Relaxed structures: ScSbSeTe2

Sheets with different numbers of (0001) layers were taken from layered ScSbSeTe2, stacked as in the bulk. Indices refer to the conventional cell of the ordered crystal (R3m). Each sheet stands free in vacuum, and its atoms and in-plane lattice relaxed.

A sheet of ScSbSeTe2 (R3m), 3 layers, relaxed in PBE+D3(BJ) (VASP):
15
Lattice="4.0558 0 0 -2.0279 3.5125 0 0 0 39.4631" pbc="T T F"
Te 0 2.342 6.45
Sb 0 0 8.219
Se 2.028 1.171 10.164
Sc 0 2.342 11.75
Te 0 0 13.374
Te 2.028 1.171 16.253
Sb 0 2.342 18.018
Se 0 0 20.011
Sc 2.028 1.171 21.571
Te 0 2.342 23.2
Te 0 0 26.091
Sb 2.028 1.171 27.862
Se 0 2.342 29.833
Sc 0 0 31.419
Te 2.028 1.171 33.041
